H2PbMoO6 (R-3)

This crystal was derived from H2SnMoO6 (R3; itself made from LiNbO3 by substitution) by replacing Sn by Pb.

How was it computed?
The geometry is from PBE (Quantum ESPRESSO, 60 Ry cutoff) under symmetry constraints. Single-point runs followed with the hybrid HSE06@PBE (GPAW) and SCAN (VASP). Values from the machine-learned potential PET-OMAD-S follow a separate relaxation.

Computing times, on virtual CPUs of a shared server
Method | k-points | One run
PBE (Quantum ESPRESSO) | 7×7×7 | 2.3 min on 4 CPUs
SCAN (VASP) | 7×7×7 | not given
HSE06@PBE (GPAW) | 4×4×4 | not given
PET-OMAD-S | n/a | under 1 s on 1 CPU
One run is the wall time to compute the 10-atom cell from scratch, at fixed geometry with those k-points, plus any analysis of its bands, orbitals and charges, which differs between methods.

A machine-learned potential finds that this structure, once disturbed, distorts and gains at least 221 meV per atom. Spin-orbit coupling is left out of the properties listed below, though the crystal holds Pb.

What does the calculation predict?
Property | Method and value
Band gap (eV) | PBE gives 0.90, HSE06@PBE gives 2.03, SCAN gives 1.07
Formation energy (eV/atom) | PBE gives −1.027
Volume per atom (Å³) | PBE gives 9.70, PET-OMAD-S gives 9.40

In PBE the gap is indirect; the valence edge is mainly O p; the conduction edge is mainly O p and Mo d.

What is known of its stability?
At 0 K, PET-OMAD-S finds it unstable, with imaginary vibration at the zone centre (down to 1377i cm⁻¹).

Where are the atoms?
The crystal is trigonal (R-3). Its primitive cell in extended XYZ format, in Å:
10
Lattice="2.3888 1.3792 4.9052 -2.3888 1.3792 4.9052 0 -2.7584 4.9052" pbc="T T T"
H 0 0 11.229
H 0 0 3.652
O -0.602 -1.45 8.562
O -0.955 1.247 8.562
O 1.557 0.204 8.562
O 0.955 -1.247 6.32
O 0.602 1.45 6.32
O -1.557 -0.204 6.32
Mo 0 0 7.441
Pb 0 0 0.083

Mo has 6 O at 1.93 Å; H has 3 O at 1.44 Å; Pb has 6 O at 2.23 Å.